Relaxed structures: Si3CGe2

One point defect at a time was put into Si3CGe2: C vacancy; Ge interstitial. The perfect cell has 36 atoms. Its lattice was held, and the atoms relaxed.

Si3CGe2 (Cm), relaxed in r2SCAN:
{"group": "Cm", "cell": {"a": 12.108, "b": 3.659, "c": 5.172, "beta": 115.26}, "sites": [["C", "2a", 0.0003, 0, 0.0169], ["Ge", "2a", 0.0024, 0.5, 0.8041], ["Ge", "2a", 0.3324, 0, 0.3286], ["Si", "2a", 0.1425, 0, 0.3675], ["Si", "2a", 0.1672, 0.5, 0.6628], ["Si", "2a", 0.3551, 0.5, 0.0702]]}

Si3CGe2 (Cm), relaxed in PBEsol:
{"group": "Cm", "cell": {"a": 12.093, "b": 3.645, "c": 5.165, "beta": 115.26}, "sites": [["C", "2a", 0.0003, 0, 0.0151], ["Ge", "2a", 0.0026, 0.5, 0.8063], ["Ge", "2a", 0.3324, 0, 0.3297], ["Si", "2a", 0.1419, 0, 0.3662], ["Si", "2a", 0.1672, 0.5, 0.6634], ["Si", "2a", 0.3555, 0.5, 0.0693]]}

A neutral C vacancy in Si3CGe2 (Cm), 36-atom cell, relaxed in r2SCAN:
35
Lattice="3.8497 5.4885 4.6753 -3.8497 5.4885 -4.6753 -4.4089 0 9.3583" pbc="T T T"
Si -4.124 5.489 -0.345
C -6 5.489 -0.086
Ge -0.345 1.988 0.919
Ge -0.392 5.489 0.93
Ge -0.345 8.99 0.919
Si -2.702 1.849 1.585
Si -2.722 5.489 1.562
Si -2.702 9.128 1.585
Si -3.137 3.688 2.974
Si -3.137 7.289 2.974
Ge 0.556 1.886 3.183
Ge -5.559 3.819 3.178
Ge 0.671 5.489 3.163
Ge -5.559 7.158 3.178
Ge 0.556 9.091 3.183
Si -0.271 3.705 4.398
Si -0.271 7.272 4.398
Si -7.186 5.489 4.545
C -2.159 3.696 4.598
C -2.159 7.281 4.598
Ge -2.632 1.832 5.583
Ge -2.763 5.489 5.578
Ge -2.632 9.146 5.583
Si -4.939 1.875 6.214
Si -5.17 5.489 6.164
Si -4.939 9.102 6.214
Si -5.326 3.683 7.645
Si 0.794 5.489 7.612
Si -5.326 7.294 7.645
Ge -1.61 5.489 7.758
Si -2.469 3.64 8.998
Si -2.469 7.337 8.998
C -4.328 3.751 9.276
C -4.328 7.226 9.276
Si -1.323 5.489 12.209

A neutral C vacancy in Si3CGe2 (Cm), 36-atom cell, relaxed in PBEsol:
35
Lattice="3.8452 5.4682 4.6693 -3.8452 5.4682 -4.6693 -4.4025 0 9.3453" pbc="T T T"
Si -4.141 5.468 -0.357
C -6.006 5.468 -0.062
Ge -0.412 1.974 0.795
Ge -0.412 8.962 0.795
Ge -0.423 5.468 0.926
Si -2.72 1.857 1.573
Si -2.75 5.468 1.56
Si -2.72 9.08 1.573
Si -3.135 3.664 2.974
Si -3.135 7.272 2.974
Ge 0.523 1.853 3.095
Ge 0.523 9.084 3.095
Ge -5.529 3.69 3.178
Ge 0.654 5.468 3.168
Ge -5.529 7.246 3.178
Si -6.713 5.468 4.341
Si -0.295 3.667 4.377
Si -0.295 7.269 4.377
C -2.176 3.666 4.6
C -2.176 7.27 4.6
Ge -2.657 1.829 5.591
Ge -2.719 5.468 5.572
Ge -2.657 9.107 5.591
Si -5.101 5.468 6.136
Si -5.329 3.679 7.615
Si 0.796 5.468 7.607
Si -5.329 7.258 7.615
Ge -1.596 5.468 7.765
Si -2.476 3.681 9.038
Si -2.476 7.256 9.038
C -4.354 3.77 9.253
C -4.354 7.166 9.253
Si -1.109 3.681 10.973
Si -1.109 7.256 10.973
Si -1.285 5.468 12.519

A neutral Ge interstitial in Si3CGe2 (Cm), 36-atom cell, relaxed in r2SCAN:
37
Lattice="3.8497 5.4885 4.6753 -3.8497 5.4885 -4.6753 -4.4089 0 9.3583" pbc="T T T"
Ge -3.279 3.665 -1.581
Ge -3.162 7.344 -1.401
Si -4.103 5.477 -0.322
Ge -0.427 5.729 0.834
Ge -0.427 8.96 0.834
Ge -0.667 0.654 1.396
Ge -0.667 3.058 1.396
Si -2.737 5.551 1.582
Si -2.737 9.138 1.582
Si -3.054 3.719 2.943
Si -3.177 7.344 2.977
Ge -5.434 3.691 3.116
Ge 0.571 5.535 3.094
Si -6.362 5.461 4.297
Si -0.291 7.344 4.306
Si -0.254 3.723 4.354
C -2.124 0.036 4.586
C -2.124 3.676 4.586
C -2.163 7.344 4.579
Ge -2.629 1.856 5.563
Ge -2.626 5.513 5.574
Ge -2.626 9.176 5.574
Si -4.955 5.494 6.163
Si -4.922 1.856 6.278
Si 0.954 7.344 6.273
Si -5.223 7.344 7.515
Si -5.309 3.73 7.602
Si 0.796 5.481 7.618
Ge -1.726 1.856 7.818
Ge -1.584 5.509 7.791
Si -2.513 3.739 8.973
Si -2.408 7.344 8.994
C -4.353 4.02 9.191
C -4.292 7.344 9.16
C -4.353 10.669 9.191
Si -1.105 3.706 10.838
Si -1.459 5.47 12.278

A neutral Ge interstitial in Si3CGe2 (Cm), 36-atom cell, relaxed in PBEsol:
37
Lattice="3.8452 5.4682 4.6693 -3.8452 5.4682 -4.6693 -4.4025 0 9.3453" pbc="T T T"
Ge -3.278 3.649 -1.596
Ge -3.113 7.317 -1.414
Si -4.098 5.458 -0.33
Ge -0.421 5.725 0.811
Ge -0.421 8.909 0.811
Ge -0.706 0.597 1.484
Ge -0.706 3.101 1.484
Si -2.727 5.545 1.568
Si -2.727 9.09 1.568
Si -3.034 3.715 2.934
Si -3.186 7.317 2.982
Ge -5.418 3.69 3.1
Ge 0.568 5.517 3.073
Si -0.253 3.708 4.34
Si -6.371 5.443 4.305
Si -0.317 7.317 4.284
C -2.119 0.042 4.582
C -2.119 3.656 4.582
C -2.178 7.317 4.578
Ge -2.62 1.849 5.542
Ge -2.616 5.485 5.552
Ge -2.616 9.15 5.552
Si -4.94 5.452 6.148
Si 0.932 7.317 6.238
Si -4.909 1.849 6.267
Si -5.173 7.317 7.476
Si -5.3 3.705 7.61
Si 0.811 5.451 7.603
Ge -1.736 1.849 7.808
Ge -1.572 5.476 7.769
Si -2.526 3.723 8.974
Si -2.383 7.317 8.973
C -4.261 7.317 9.122
C -4.365 3.985 9.209
C -4.365 10.65 9.209
Si -1.095 3.714 10.817
Si -1.455 5.461 12.279
